Relaxed structures: Ga2TeS

The S and Te atoms of Ga2TeS were arranged in different patterns on the sites that they share. All patterns used one cell of 16 atoms with 8 of these sites, and the atoms and the lattice relaxed.

Ga2TeS (P-3m1), P-3m1 order with 0% unlike pairs, relaxed in HSE06+D3 (VASP):
{"group": "P-3m1", "cell": {"a": 3.84, "c": 16.438}, "sites": [["Ga", "2d", "1/3", "2/3", 0.6941], ["Ga", "2d", "1/3", "2/3", 0.843], ["S", "2d", "1/3", "2/3", 0.0997], ["Te", "2d", "1/3", "2/3", 0.3888]]}

Ga2TeS (P-3m1), P-3m1 order with 0% unlike pairs, relaxed in rev-vdW-DF2 (VASP):
{"group": "P-3m1", "cell": {"a": 3.872, "c": 16.101}, "sites": [["Ga", "2d", "1/3", "2/3", 0.6931], ["Ga", "2d", "1/3", "2/3", 0.8453], ["S", "2d", "1/3", "2/3", 0.095], ["Te", "2d", "1/3", "2/3", 0.3929]]}

Ga2TeS (P-3m1), P-3m1 order with 0% unlike pairs, relaxed in r2SCAN+D3(BJ) (VASP):
{"group": "P-3m1", "cell": {"a": 3.839, "c": 16.109}, "sites": [["Ga", "2d", "1/3", "2/3", 0.6952], ["Ga", "2d", "1/3", "2/3", 0.8459], ["S", "2d", "1/3", "2/3", 0.0957], ["Te", "2d", "1/3", "2/3", 0.3893]]}

Ga2TeS (P-3m1), P-3m1 order with 0% unlike pairs, relaxed in LDA (GPAW):
{"group": "P-3m1", "cell": {"a": 3.804, "c": 15.722}, "sites": [["Ga", "2d", "1/3", "2/3", 0.1543], ["Ga", "2d", "1/3", "2/3", 0.3077], ["S", "2d", "1/3", "2/3", 0.9068], ["Te", "2d", "1/3", "2/3", 0.6055]]}

Ga2TeS (P3m1), P3m1 order with 17% unlike pairs, relaxed in r2SCAN+D3(BJ) (VASP):
{"group": "P3m1", "cell": {"a": 3.838, "c": 32.349}, "sites": [["Ga", "1b", "1/3", "2/3", 0.0926], ["Ga", "1b", "1/3", "2/3", 0.1671], ["Ga", "1b", "1/3", "2/3", 0.5925], ["Ga", "1b", "1/3", "2/3", 0.6675], ["Ga", "1c", "2/3", "1/3", 0.3423], ["Ga", "1c", "2/3", "1/3", 0.4177], ["Ga", "1c", "2/3", "1/3", 0.8226], ["Ga", "1c", "2/3", "1/3", 0.8977], ["S", "1b", "1/3", "2/3", 0.3131], ["S", "1b", "1/3", "2/3", 0.4469], ["S", "1b", "1/3", "2/3", 0.7935], ["S", "1c", "2/3", "1/3", 0.6967], ["Te", "1b", "1/3", "2/3", 0.9398], ["Te", "1c", "2/3", "1/3", 0.0504], ["Te", "1c", "2/3", "1/3", 0.2092], ["Te", "1c", "2/3", "1/3", 0.5505]]}

Ga2TeS (P3m1), P3m1 order with 17% unlike pairs, relaxed in LDA (GPAW):
{"group": "P3m1", "cell": {"a": 3.804, "c": 31.539}, "sites": [["Ga", "1b", "1/3", "2/3", 0.0912], ["Ga", "1b", "1/3", "2/3", 0.1673], ["Ga", "1b", "1/3", "2/3", 0.5921], ["Ga", "1b", "1/3", "2/3", 0.6685], ["Ga", "1c", "2/3", "1/3", 0.3415], ["Ga", "1c", "2/3", "1/3", 0.4184], ["Ga", "1c", "2/3", "1/3", 0.8222], ["Ga", "1c", "2/3", "1/3", 0.8987], ["S", "1b", "1/3", "2/3", 0.311], ["S", "1b", "1/3", "2/3", 0.4489], ["S", "1b", "1/3", "2/3", 0.7918], ["S", "1c", "2/3", "1/3", 0.6991], ["Te", "1b", "1/3", "2/3", 0.9419], ["Te", "1c", "2/3", "1/3", 0.0479], ["Te", "1c", "2/3", "1/3", 0.2105], ["Te", "1c", "2/3", "1/3", 0.549]]}

Ga2TeS (P-3m1), P-3m1 order with 17% unlike pairs, relaxed in HSE06+D3 (VASP):
{"group": "P-3m1", "cell": {"a": 3.838, "c": 32.973}, "sites": [["Ga", "2d", "1/3", "2/3", 0.3291], ["Ga", "2d", "1/3", "2/3", 0.4028], ["Ga", "2d", "1/3", "2/3", 0.8473], ["Ga", "2d", "1/3", "2/3", 0.9219], ["S", "2d", "1/3", "2/3", 0.0496], ["S", "2d", "1/3", "2/3", 0.1813], ["Te", "2d", "1/3", "2/3", 0.5558], ["Te", "2d", "1/3", "2/3", 0.7123]]}

Ga2TeS (P-3m1), P-3m1 order with 17% unlike pairs, relaxed in rev-vdW-DF2 (VASP):
{"group": "P-3m1", "cell": {"a": 3.87, "c": 32.327}, "sites": [["Ga", "2d", "1/3", "2/3", 0.3278], ["Ga", "2d", "1/3", "2/3", 0.4031], ["Ga", "2d", "1/3", "2/3", 0.847], ["Ga", "2d", "1/3", "2/3", 0.9233], ["S", "2d", "1/3", "2/3", 0.0471], ["S", "2d", "1/3", "2/3", 0.1829], ["Te", "2d", "1/3", "2/3", 0.5538], ["Te", "2d", "1/3", "2/3", 0.715]]}

Ga2TeS (P-3m1), P-3m1 order with 17% unlike pairs, relaxed in r2SCAN+D3(BJ) (VASP):
{"group": "P-3m1", "cell": {"a": 3.839, "c": 32.32}, "sites": [["Ga", "2d", "1/3", "2/3", 0.3282], ["Ga", "2d", "1/3", "2/3", 0.4028], ["Ga", "2d", "1/3", "2/3", 0.8473], ["Ga", "2d", "1/3", "2/3", 0.9229], ["S", "2d", "1/3", "2/3", 0.0481], ["S", "2d", "1/3", "2/3", 0.1819], ["Te", "2d", "1/3", "2/3", 0.5551], ["Te", "2d", "1/3", "2/3", 0.7139]]}

Ga2TeS (P-3m1), P-3m1 order with 17% unlike pairs, relaxed in LDA (GPAW):
{"group": "P-3m1", "cell": {"a": 3.804, "c": 31.571}, "sites": [["Ga", "2d", "1/3", "2/3", 0.3273], ["Ga", "2d", "1/3", "2/3", 0.4033], ["Ga", "2d", "1/3", "2/3", 0.8466], ["Ga", "2d", "1/3", "2/3", 0.9234], ["S", "2d", "1/3", "2/3", 0.0463], ["S", "2d", "1/3", "2/3", 0.184], ["Te", "2d", "1/3", "2/3", 0.5533], ["Te", "2d", "1/3", "2/3", 0.7158]]}

Ga2TeS (P-6m2), P3m1 order with 0% unlike pairs, relaxed in HSE06+D3 (VASP):
{"group": "P-6m2", "cell": {"a": 3.839, "c": 32.926}, "sites": [["Ga", "2g", 0, 0, 0.1948], ["Ga", "2g", 0, 0, 0.2692], ["Ga", "2h", "1/3", "2/3", 0.0374], ["Ga", "2h", "1/3", "2/3", 0.4631], ["S", "2g", 0, 0, 0.066], ["S", "2h", "1/3", "2/3", 0.1662], ["Te", "2g", 0, 0, 0.4216], ["Te", "2h", "1/3", "2/3", 0.3105]]}

Ga2TeS (P-6m2), P3m1 order with 0% unlike pairs, relaxed in rev-vdW-DF2 (VASP):
{"group": "P-6m2", "cell": {"a": 3.871, "c": 32.215}, "sites": [["Ga", "2g", 0, 0, 0.1925], ["Ga", "2g", 0, 0, 0.2686], ["Ga", "2h", "1/3", "2/3", 0.0383], ["Ga", "2h", "1/3", "2/3", 0.4622], ["S", "2g", 0, 0, 0.068], ["S", "2h", "1/3", "2/3", 0.1627], ["Te", "2g", 0, 0, 0.4191], ["Te", "2h", "1/3", "2/3", 0.3116]]}

Ga2TeS (P-6m2), P3m1 order with 0% unlike pairs, relaxed in r2SCAN+D3(BJ) (VASP):
{"group": "P-6m2", "cell": {"a": 3.839, "c": 32.241}, "sites": [["Ga", "2g", 0, 0, 0.1918], ["Ga", "2g", 0, 0, 0.2672], ["Ga", "2h", "1/3", "2/3", 0.0379], ["Ga", "2h", "1/3", "2/3", 0.4626], ["S", "2g", 0, 0, 0.067], ["S", "2h", "1/3", "2/3", 0.1627], ["Te", "2g", 0, 0, 0.4203], ["Te", "2h", "1/3", "2/3", 0.3094]]}

Ga2TeS (P-6m2), P3m1 order with 0% unlike pairs, relaxed in LDA (GPAW):
{"group": "P-6m2", "cell": {"a": 3.804, "c": 31.469}, "sites": [["Ga", "2g", 0, 0, 0.1924], ["Ga", "2g", 0, 0, 0.269], ["Ga", "2h", "1/3", "2/3", 0.0385], ["Ga", "2h", "1/3", "2/3", 0.4619], ["S", "2g", 0, 0, 0.069], ["S", "2h", "1/3", "2/3", 0.1619], ["Te", "2g", 0, 0, 0.4185], ["Te", "2h", "1/3", "2/3", 0.3124]]}
